Crystal record: FeIrNi2 (P-3m1)

FeIrNi2 was built from FeCoNi2 (P-3m1; itself made from Co by substitution) by replacing Co by Ir.

The geometry is from PBE (VASP, 450 eV cutoff) under symmetry constraints. Values from the machine-learned potential PET-OMat-S follow a separate relaxation.

Computing times, on virtual CPUs of a shared server
Method | k-points | One run
PBE (VASP) | 16×16×4 | 1.8 min on 1 CPU
PET-OMat-S | n/a | under 1 s on 1 CPU
One run is the wall time to compute the 4-atom cell from scratch, at fixed geometry with those k-points, plus any analysis of its bands, orbitals and charges, which differs between methods.

The plasma energy is the unscreened one, from the bands' slopes on the Fermi surface, which was sampled on a fine grid of its own, and not on the k-mesh. It is not the plasmon's energy, which is shifted by transitions between bands. Among metals that have been measured, Drude fits to optical data mostly come within 10% of such values for simple and noble metals. They are up to about 40% lower for transition metals and their compounds, and lower still for strongly correlated ones. The mean over directions is a root mean square, and can be far from the value in any one direction: here the values in the basal plane and along c differ by a factor of up to 1.8. Spin-orbit coupling can matter with Ir: in tests on metals with 5d elements, it lowered the plasma energy by 5% typically and 17% at most. Bulk FeIrNi2 was computed with parallel spins. At its relaxed geometry under PBE, the lower of two antiparallel starts ends within 15 meV per magnetic atom, so the true order is left open.

The crystal is trigonal (P-3m1). Its primitive cell in POSCAR format:
FeIrNi2
1.0
2.6241 0 0
-1.3121 2.2725 0
0 0 8.2934
Fe Ir Ni
1 1 2
Direct
0 0 0
0 0 0.5
0.3333 0.6667 0.2412
0.6667 0.3333 0.7588

At 0 K, PET-OMat-S finds no imaginary vibration in a supercell of 64 atoms. In PBE it is unstable against its elements.

Property | Method and value
Formation energy (eV/atom) | PBE gives 0.042, PET-OMat-S gives 0.036
Spin moment per atom (μB) | PBE gives 1.14
Volume per atom (Å³) | PBE gives 12.36, PET-OMat-S gives 12.30
Drude plasma energy (mean over directions), in eV | PBE gives 5.44

It has no band gap in PBE, and the states at the Fermi level are mainly Ni d, Ir d and Fe d.